TaZnAl2 (I4/mmm)

The starting structure is a calculated one from the Alexandria database (agm003169477).

Structure relaxed by r2SCAN in our DFT code. Relaxed separately: the hybrid HSE06 (our DFT code), PBEsol (our DFT code) and the machine-learned potential SevenNet-l3i5.

Computing times, on virtual CPUs of a shared AMD EPYC server
Method | k-points | One run
r2SCAN (our DFT code) | 10×10×10 | 29 s on 1 CPU
r2SCAN (GPAW) | 10×10×10 | not given
PBEsol (our DFT code) | 10×10×10 | 18 s on 1 CPU
MS2 (GPAW) | 10×10×10 | not given
HSE06 (our DFT code) | 8×8×8 | 31 s on 2 CPUs
HSE12s (our DFT code) | 8×8×8 | 36 s on 2 CPUs
SevenNet-l3i5 | n/a | under 1 s on 1 CPU
One run is the wall time to compute the 4-atom cell from scratch, at fixed geometry with those k-points, plus any analysis of its bands, orbitals and charges, which differs between methods.

The Fermi velocity is from interpolated bands, which at times puts it 10 to 20% too low. HSE06 tends to make a metal's bands too wide and its moments too large, so a GGA is often nearer to measurement. The density of states is a broadened average over interpolated bands, and can be 20% or more from the value at the Fermi level itself.

The crystal is tetragonal, I4/mmm (No. 139), with a = 3.810 Å, c = 8.601 Å. Its sites are Al 4d (0, 1/2, 1/4); Zn 2b (0, 0, 1/2); Ta 2a (0, 0, 0).

At 0 K, PBEsol finds no imaginary vibration at the zone centre.

Property | r2SCAN | HSE06 | PBEsol | SevenNet-l3i5
Formation energy (eV/atom) | −0.223 | −0.229 | −0.194 | −0.214
Volume per atom (Å³) | 15.61 | 15.75 | 15.49 | 15.63
Bulk modulus (GPa) | 142 | 139 | 140 | 133
Density of states at E_F (states/eV per atom) | 0.37 | 0.30 | 0.40 | n/a
Shear modulus (GPa) | 95 | 97 | 91 | 38
Debye temperature from elasticity (K) | 455 | 459 | 444 | 293
Highest phonon at Γ (cm⁻¹) | n/a | 347 | 352 | 337
Mean Fermi velocity (10⁵ m/s) | 5.2 | 6.4 | 4.8 | n/a

It has no band gap in r2SCAN, and the states at the Fermi level are mainly Ta d. It has none in HSE06 or HSE12s either.